Relaxed structures: BiAsSeTe2

The amount of P in BiAsSeTe2 was varied, by putting it in place of one Se atom in cells of 35 and 20 atoms. In each cell the atoms and the lattice relaxed.

P substituting for Se in BiAsSeTe2 (R3m), 14.3% P, relaxed in PBE+D3(BJ) (GPAW):
{"group": "R3", "cell": {"a": 10.845, "c": 28.762}, "sites": [["As", "3a", 0, 0, 0.3993], ["As", "9b", 0.0439, 0.8247, 0.058], ["As", "9b", 0.1428, 0.4237, 0.397], ["Bi", "3a", 0, 0, 0.6083], ["Bi", "9b", 0.0492, 0.8105, 0.2738], ["Bi", "9b", 0.1454, 0.4323, 0.6084], ["P", "3a", 0, 0, 0.0103], ["Se", "9b", 0.0483, 0.8076, 0.6722], ["Se", "9b", 0.1412, 0.4268, 0.0058], ["Te", "3a", 0, 0, 0.2076], ["Te", "3a", 0, 0, 0.7828], ["Te", "9b", 0.0465, 0.8088, 0.4496], ["Te", "9b", 0.0471, 0.8089, 0.8748], ["Te", "9b", 0.1405, 0.4296, 0.2092], ["Te", "9b", 0.1443, 0.4304, 0.7818]]}

P substituting for Se in BiAsSeTe2 (R3m), 25% P, relaxed in PBE+D3(BJ) (GPAW):
{"group": "R3m", "cell": {"a": 8.162, "c": 28.589}, "sites": [["As", "3a", 0, 0, 0.6041], ["As", "9b", 0.0168, 0.5084, 0.6062], ["Bi", "3a", 0, 0, 0.3956], ["Bi", "9b", 0.1707, 0.3413, 0.7235], ["P", "3a", 0, 0, 0.9907], ["Se", "9b", 0.1669, 0.3339, 0.3279], ["Te", "3a", 0, 0, 0.218], ["Te", "3a", 0, 0, 0.7892], ["Te", "9b", 0.0054, 0.5027, 0.7931], ["Te", "9b", 0.1683, 0.3367, 0.5501]]}
